Relaxed structures: Sn8Si7C

One point defect at a time was put into Sn8Si7C: C-on-Si antisite (site 2 of 7); Sn interstitial; H interstitial. The perfect cell has 48 atoms. Its lattice was held, and the atoms relaxed.

Sn8Si7C (Cm), relaxed in PBEsol:
{"group": "Cm", "cell": {"a": 7.192, "b": 4.152, "c": 27.467, "beta": 95.01}, "sites": [["C", "2a", 0.1549, 0, 0.4627], ["Si", "2a", 0.0231, 0.5, 0.5768], ["Si", "2a", 0.0651, 0, 0.194], ["Si", "2a", 0.1604, 0.5, 0.9807], ["Si", "2a", 0.1889, 0.5, 0.0661], ["Si", "2a", 0.2829, 0.5, 0.3459], ["Si", "2a", 0.4371, 0.5, 0.8108], ["Si", "2a", 0.4417, 0, 0.3226], ["Sn", "2a", 0.0334, 0, 0.0994], ["Sn", "2a", 0.0569, 0.5, 0.6703], ["Sn", "2a", 0.1786, 0, 0.543], ["Sn", "2a", 0.2816, 0, 0.8443], ["Sn", "2a", 0.3142, 0.5, 0.4417], ["Sn", "2a", 0.316, 0, 0.9475], ["Sn", "2a", 0.4058, 0.5, 0.717], ["Sn", "2a", 0.4095, 0, 0.2273]]}

A neutral C-on-Si antisite (site 2 of 7) in Sn8Si7C (Cm), 48-atom cell, relaxed in PBEsol:
48
Lattice="-6.228 -3.5958 0 6.228 -3.5958 0 2.076 1.1986 27.3623" pbc="T T T"
Si -4.196 -2.423 1.922
Si 4.196 -2.423 1.922
Si 0 -2.347 1.922
Sn -2.077 -3.596 2.744
Sn 2.076 -3.596 2.744
Sn -0.002 -0.001 3.051
Si -2.077 -3.596 5.32
Si 2.075 -3.596 5.32
C -0.002 -0.001 5.315
Sn -0.002 -5.062 6.079
Sn -1.848 -1.067 6.08
Sn 1.843 -1.067 6.079
Si -0.005 -4.84 8.715
Si -2.044 -1.18 8.714
Si 2.034 -1.18 8.715
Si -4.141 -2.391 9.373
Si -0.006 -2.419 9.373
Si 4.13 -2.391 9.373
Sn -4.134 -2.387 12.016
Sn 0.002 -2.414 12.014
Sn 4.139 -2.387 12.014
C -2.082 -3.6 12.616
C 2.07 -3.599 12.616
C -0.008 -0.005 12.587
Sn -2.07 -3.593 14.819
Sn 2.081 -3.592 14.819
Sn 0.005 0.003 14.796
Si 0.006 -4.797 15.757
Si -2.069 -1.195 15.758
Si 2.077 -1.192 15.757
Sn 0.01 -4.8 18.333
Sn -2.076 -1.199 18.334
Sn 2.076 -1.187 18.333
Sn 0 -2.401 19.63
Sn 4.149 -2.396 19.63
Sn -4.149 -2.396 19.657
Si -4.148 -2.395 22.247
Si 0.003 -2.397 22.214
Si 4.154 -2.395 22.214
Sn -2.064 -3.6 23.161
Sn 2.078 -3.583 23.161
Sn -0.008 -0.005 23.158
Sn -2.054 -3.606 26.007
Sn 2.078 -3.572 26.007
Sn -0.019 -0.011 26.005
Si 0.031 -4.812 26.933
Si -2.105 -1.215 26.933
Si 2.077 -1.163 26.933

A neutral Sn interstitial in Sn8Si7C (Cm), 48-atom cell, relaxed in PBEsol:
49
Lattice="-6.228 -3.5958 0 6.228 -3.5958 0 2.076 1.1986 27.3623" pbc="T T T"
Si 2.086 -5.722 1.831
Si 0.014 -2.129 1.839
Si -2.065 -5.724 1.863
Sn 0.018 -6.934 2.749
Sn -2.064 -3.33 2.746
Sn 2.087 -3.34 2.752
Si -2.04 -3.441 5.314
Si 2.112 -3.446 5.319
Si 6.267 -3.444 5.318
Sn 0.036 -4.65 6.211
Sn 4.19 -4.65 6.211
Sn 2.117 -1.056 6.21
Si 0.055 -4.753 8.802
Si 4.208 -4.753 8.8
Si 2.134 -1.158 8.801
Si -4.094 -2.365 9.413
Si 0.058 -2.363 9.411
Si 4.211 -2.368 9.417
Sn -4.085 -2.442 12.014
Sn 0.088 -2.437 12.011
Sn 4.236 -2.447 12.019
C -1.996 -3.677 12.544
C 2.152 -3.665 12.557
C 0.09 -0.06 12.572
Sn -1.969 -3.653 14.736
Sn 2.131 -3.655 14.754
Sn 0.116 -0.09 14.774
Si -1.994 -1.255 15.719
Si 0.084 -4.921 15.831
Si 2.19 -1.292 15.82
Sn 4.416 -1.712 17.942
Sn -1.733 -2.255 18.102
Sn 1.317 -2.332 18.114
Sn 1.405 -5.44 18.18
Sn 4.109 -3.98 20.303
Sn 1.967 -0.525 20.325
Sn -0.172 -4.116 20.415
Si 2.03 -5.216 21.838
Si -0.096 -1.573 21.929
Si 4.023 -1.63 21.978
Sn 1.942 -2.882 23.161
Sn -2.156 -2.817 23.158
Sn 6.179 -2.802 23.171
Sn -2.068 -3.289 25.965
Sn 2.059 -3.285 25.975
Sn 6.231 -3.273 25.972
Si -0.003 -4.491 26.909
Si 4.151 -4.488 26.87
Si 2.078 -0.89 26.88

A neutral H interstitial in Sn8Si7C (Cm), 48-atom cell, relaxed in PBEsol:
49
Lattice="-6.228 -3.5958 0 6.228 -3.5958 0 2.076 1.1986 27.3623" pbc="T T T"
Si 3.994 -2.493 1.846
Si 1.911 -6.085 1.859
Si -0.172 -2.503 1.87
Sn -2.239 -3.694 2.766
Sn 1.926 -3.686 2.763
Sn -0.156 -0.095 2.757
Si -2.122 -3.644 5.341
Si 2.035 -3.641 5.345
Si -0.044 -0.046 5.336
Sn -0.037 -4.838 6.241
Sn -2.108 -1.244 6.242
Sn 2.039 -1.238 6.241
Si 0.057 -4.796 8.842
Si -2.011 -1.203 8.842
Si 2.139 -1.194 8.837
Si -4.084 -2.388 9.468
Si 0.084 -2.394 9.466
Si 4.214 -2.399 9.467
Sn -3.989 -2.353 12.079
Sn 0.163 -2.356 12.077
Sn 4.309 -2.371 12.077
C -1.888 -3.539 12.56
C 0.163 0.058 12.624
C 2.272 -3.57 12.741
Sn -1.834 -3.539 14.746
Sn 0.168 0.062 14.822
Sn 2.286 -3.596 14.972
Si 2.296 -1.107 15.652
Si 0.159 -4.765 15.825
Si -1.808 -1.202 15.851
Sn 2.824 -0.35 18.043
Sn -0.101 -4.383 18.386
Sn -1.046 -1.595 18.353
Sn 4.105 -2.59 19.493
Sn 2.393 -5.165 19.681
Sn 1.253 -1.158 20.294
H -0.783 -2.868 20.875
Si -4.522 -2.63 22.117
Si 3.749 -2.526 22.125
Si -0.439 -2.606 22.339
Sn 1.718 -3.807 23.105
Sn 5.792 -3.728 23.154
Sn 3.704 -0.205 23.256
Sn 1.84 -3.728 25.944
Sn 5.984 -3.731 25.977
Sn 3.889 -0.14 26.044
Si 3.912 -4.915 26.891
Si 1.823 -1.346 26.905
Si 6.003 -1.328 26.876
